Relaxed structures: Pt2B

Shear strain was applied to Pt2B between [0001] and [11-20]. The strain is the decrease of the right angle between them, in hundredths of a radian. Only the atoms relaxed in the strained cells.

Pt2B (P63/mmc), relaxed in vdW-DF3-opt2 (Quantum ESPRESSO):
{"group": "P6_3/mmc", "cell": {"a": 2.919, "c": 10.373}, "sites": [["B", "2c", "1/3", "2/3", 0.25], ["Pt", "4f", "1/3", "2/3", 0.6155]]}

Pt2B (P63/mmc), relaxed in rev-vdW-DF2 (CP2K):
{"group": "P6_3/mmc", "cell": {"a": 2.924, "c": 10.415}, "sites": [["B", "2c", "1/3", "2/3", 0.25], ["Pt", "4f", "1/3", "2/3", 0.6153]]}

Pt2B (P63/mmc), +1.12% shear strain between [0001] and [11-20], relaxed in r2SCAN (our DFT code):
{"group": "C2/c", "cell": {"a": 2.926, "b": 5.068, "c": 10.345, "beta": 90.64}, "sites": [["B", "4e", 0, 0.332, 0.75], ["Pt", "8f", 0.0101, 0.3347, 0.3838]]}

Pt2B (P63/mmc), +1.12% shear strain between [0001] and [11-20], relaxed in PBEsol (our DFT code):
{"group": "C2/c", "cell": {"a": 2.898, "b": 5.019, "c": 10.35, "beta": 90.64}, "sites": [["B", "4e", 0, 0.3327, 0.25], ["Pt", "8f", 0.0077, 0.334, 0.8845]]}

Pt2B (P63/mmc), +1.12% shear strain between [0001] and [11-20], relaxed in LDA (VASP):
{"group": "C2/c", "cell": {"a": 2.886, "b": 4.998, "c": 10.309, "beta": 90.64}, "sites": [["B", "4e", 0, 0.3321, 0.75], ["Pt", "8f", 0.0075, 0.3346, 0.3848]]}

Pt2B (P63/mmc), +1.12% shear strain between [0001] and [11-20], relaxed in vdW-DF3-opt2 (Quantum ESPRESSO):
{"group": "C2/c", "cell": {"a": 2.919, "b": 5.055, "c": 10.374, "beta": 90.64}, "sites": [["B", "4e", 0, 0.332, 0.75], ["Pt", "8f", 0.0083, 0.3347, 0.3844]]}

Pt2B (P63/mmc), +1.12% shear strain between [0001] and [11-20], relaxed in r2SCAN+SOC (our DFT code):
{"group": "C2/c", "cell": {"a": 2.924, "b": 5.065, "c": 10.33, "beta": 90.64}, "sites": [["B", "4e", 0, 0.3312, 0.25], ["Pt", "8f", 0.0086, 0.3356, 0.884]]}

Pt2B (P63/mmc), +1.12% shear strain between [0001] and [11-20], relaxed in HSE06 (our DFT code):
{"group": "C2/c", "cell": {"a": 2.908, "b": 5.037, "c": 10.364, "beta": 90.64}, "sites": [["B", "4e", 0, 0.3314, 0.75], ["Pt", "8f", 0.0086, 0.3355, 0.3835]]}

Pt2B (P63/mmc), +2.25% shear strain between [0001] and [11-20], relaxed in r2SCAN (our DFT code):
{"group": "C2/c", "cell": {"a": 2.926, "b": 5.068, "c": 10.345, "beta": 91.29}, "sites": [["B", "4e", 0, 0.3284, 0.75], ["Pt", "8f", 0.0185, 0.3384, 0.3837]]}

Pt2B (P63/mmc), +2.25% shear strain between [0001] and [11-20], relaxed in PBEsol (our DFT code):
{"group": "C2/c", "cell": {"a": 2.898, "b": 5.019, "c": 10.35, "beta": 91.29}, "sites": [["B", "4e", 0, 0.3308, 0.25], ["Pt", "8f", 0.0148, 0.336, 0.8845]]}

Pt2B (P63/mmc), +2.25% shear strain between [0001] and [11-20], relaxed in LDA (VASP):
{"group": "C2/c", "cell": {"a": 2.886, "b": 4.998, "c": 10.309, "beta": 91.29}, "sites": [["B", "4e", 0, 0.3285, 0.75], ["Pt", "8f", 0.0146, 0.3383, 0.3848]]}

Pt2B (P63/mmc), +2.25% shear strain between [0001] and [11-20], relaxed in vdW-DF3-opt2 (Quantum ESPRESSO):
{"group": "C2/c", "cell": {"a": 2.919, "b": 5.055, "c": 10.374, "beta": 91.29}, "sites": [["B", "4e", 0, 0.3286, 0.75], ["Pt", "8f", 0.0155, 0.3383, 0.3844]]}

Pt2B (P63/mmc), +2.25% shear strain between [0001] and [11-20], relaxed in r2SCAN+SOC (our DFT code):
{"group": "C2/c", "cell": {"a": 2.924, "b": 5.065, "c": 10.331, "beta": 91.29}, "sites": [["B", "4e", 0, 0.3261, 0.25], ["Pt", "8f", 0.0168, 0.3408, 0.884]]}

Pt2B (P63/mmc), +2.25% shear strain between [0001] and [11-20], relaxed in HSE06 (our DFT code):
{"group": "C2/c", "cell": {"a": 2.908, "b": 5.037, "c": 10.365, "beta": 91.29}, "sites": [["B", "4e", 0, 0.3259, 0.75], ["Pt", "8f", 0.016, 0.3416, 0.3834]]}

Pt2B (P63/mmc), +3.38% shear strain between [0001] and [11-20], relaxed in r2SCAN (our DFT code):
{"group": "C2/c", "cell": {"a": 2.927, "b": 5.068, "c": 10.346, "beta": 91.94}, "sites": [["B", "4e", 0, 0.3148, 0.75], ["Pt", "8f", 0.0236, 0.353, 0.3837]]}

Pt2B (P63/mmc), +3.38% shear strain between [0001] and [11-20], relaxed in PBEsol (our DFT code):
{"group": "C2/c", "cell": {"a": 2.898, "b": 5.019, "c": 10.351, "beta": 91.94}, "sites": [["B", "4e", 0, 0.3257, 0.75], ["Pt", "8f", 0.0209, 0.3414, 0.3844]]}

Pt2B (P63/mmc), +3.38% shear strain between [0001] and [11-20], relaxed in LDA (VASP):
{"group": "C2/c", "cell": {"a": 2.886, "b": 4.998, "c": 10.31, "beta": 91.94}, "sites": [["B", "4e", 0, 0.3226, 0.75], ["Pt", "8f", 0.0206, 0.3446, 0.3847]]}

Pt2B (P63/mmc), +3.38% shear strain between [0001] and [11-20], relaxed in vdW-DF3-opt2 (Quantum ESPRESSO):
{"group": "C2/c", "cell": {"a": 2.919, "b": 5.055, "c": 10.375, "beta": 91.94}, "sites": [["B", "4e", 0, 0.3234, 0.75], ["Pt", "8f", 0.0214, 0.3436, 0.3843]]}

Pt2B (P63/mmc), +3.38% shear strain between [0001] and [11-20], relaxed in r2SCAN+SOC (our DFT code):
{"group": "C2/c", "cell": {"a": 2.925, "b": 5.065, "c": 10.331, "beta": 91.94}, "sites": [["B", "4e", 0, 0.3141, 0.25], ["Pt", "8f", 0.0222, 0.3536, 0.8838]]}

Pt2B (P63/mmc), +3.38% shear strain between [0001] and [11-20], relaxed in HSE06 (our DFT code):
{"group": "C2/c", "cell": {"a": 2.908, "b": 5.037, "c": 10.366, "beta": 91.94}, "sites": [["B", "4e", 0, 0.3064, 0.75], ["Pt", "8f", 0.0202, 0.3629, 0.3831]]}

Pt2B (P63/mmc), +3.38% shear strain between [0001] and [11-20], relaxed in rev-vdW-DF2 (CP2K):
{"group": "C2/c", "cell": {"a": 2.924, "b": 5.064, "c": 10.417, "beta": 91.94}, "sites": [["B", "4e", 0, 0.3254, 0.25], ["Pt", "8f", 0.0189, 0.3416, 0.8845]]}
